Relaxed structures: MnB2

A uniaxial stress strained MnB2 along [0001]. Positive strain is tensile. The atoms and the rest of the lattice relaxed, so that the only stress is the imposed one.

MnB2 (P6/mmm), spin-polarized, relaxed in PBEsol (VASP):
{"group": "P6/mmm", "cell": {"a": 2.987, "c": 2.881}, "sites": [["B", "2d", "1/3", "2/3", 0.5], ["Mn", "1a", 0, 0, 0]]}

MnB2 (P6/mmm), spin-polarized, relaxed in LDA (our DFT code):
{"group": "P6/mmm", "cell": {"a": 2.959, "c": 2.839}, "sites": [["B", "2d", "1/3", "2/3", 0.5], ["Mn", "1a", 0, 0, 0]]}

MnB2 (P6/mmm), -1.2% uniaxial strain along [0001], spin-polarized, relaxed in PBEsol (VASP):
{"group": "P6/mmm", "cell": {"a": 2.994, "c": 2.847}, "sites": [["B", "2d", "1/3", "2/3", 0.5], ["Mn", "1a", 0, 0, 0]]}

MnB2 (P6/mmm), -1.2% uniaxial strain along [0001], spin-polarized, relaxed in LDA (our DFT code):
{"group": "P6/mmm", "cell": {"a": 2.966, "c": 2.805}, "sites": [["B", "2d", "1/3", "2/3", 0.5], ["Mn", "1a", 0, 0, 0]]}

MnB2 (P6/mmm), -1.2% uniaxial strain along [0001], spin-polarized, relaxed in r2SCAN (our DFT code):
{"group": "P6/mmm", "cell": {"a": 3.009, "c": 2.984}, "sites": [["B", "2d", "1/3", "2/3", 0.5], ["Mn", "1a", 0, 0, 0]]}

MnB2 (P6/mmm), +1.2% uniaxial strain along [0001], spin-polarized, relaxed in PBEsol (VASP):
{"group": "P6/mmm", "cell": {"a": 2.98, "c": 2.916}, "sites": [["B", "2d", "1/3", "2/3", 0.5], ["Mn", "1a", 0, 0, 0]]}

MnB2 (P6/mmm), +1.2% uniaxial strain along [0001], spin-polarized, relaxed in LDA (our DFT code):
{"group": "P6/mmm", "cell": {"a": 2.951, "c": 2.873}, "sites": [["B", "2d", "1/3", "2/3", 0.5], ["Mn", "1a", 0, 0, 0]]}

MnB2 (P6/mmm), +1.2% uniaxial strain along [0001], spin-polarized, relaxed in r2SCAN (our DFT code):
{"group": "P6/mmm", "cell": {"a": 3.002, "c": 3.057}, "sites": [["B", "2d", "1/3", "2/3", 0.5], ["Mn", "1a", 0, 0, 0]]}

MnB2 (P6/mmm), +2.4% uniaxial strain along [0001], spin-polarized, relaxed in PBEsol (VASP):
{"group": "P6/mmm", "cell": {"a": 2.973, "c": 2.95}, "sites": [["B", "2d", "1/3", "2/3", 0.5], ["Mn", "1a", 0, 0, 0]]}

MnB2 (P6/mmm), +2.4% uniaxial strain along [0001], spin-polarized, relaxed in LDA (our DFT code):
{"group": "P6/mmm", "cell": {"a": 2.943, "c": 2.907}, "sites": [["B", "2d", "1/3", "2/3", 0.5], ["Mn", "1a", 0, 0, 0]]}

MnB2 (P6/mmm), +2.4% uniaxial strain along [0001], spin-polarized, relaxed in r2SCAN (our DFT code):
{"group": "P6/mmm", "cell": {"a": 3.0, "c": 3.093}, "sites": [["B", "2d", "1/3", "2/3", 0.5], ["Mn", "1a", 0, 0, 0]]}

MnB2 (P6/mmm), +2.4% uniaxial strain along [0001], other dimensions held, spin-polarized, relaxed in PBEsol (VASP):
{"group": "P6/mmm", "cell": {"a": 2.987, "c": 2.95}, "sites": [["B", "2d", "1/3", "2/3", 0.5], ["Mn", "1a", 0, 0, 0]]}

MnB2 (P6/mmm), +2.4% uniaxial strain along [0001], other dimensions held, spin-polarized, relaxed in LDA (our DFT code):
{"group": "P6/mmm", "cell": {"a": 2.959, "c": 2.907}, "sites": [["B", "2d", "1/3", "2/3", 0.5], ["Mn", "1a", 0, 0, 0]]}

MnB2 (P6/mmm), +2.4% uniaxial strain along [0001], other dimensions held, spin-polarized, relaxed in r2SCAN (our DFT code):
{"group": "P6/mmm", "cell": {"a": 3.005, "c": 3.093}, "sites": [["B", "2d", "1/3", "2/3", 0.5], ["Mn", "1a", 0, 0, 0]]}
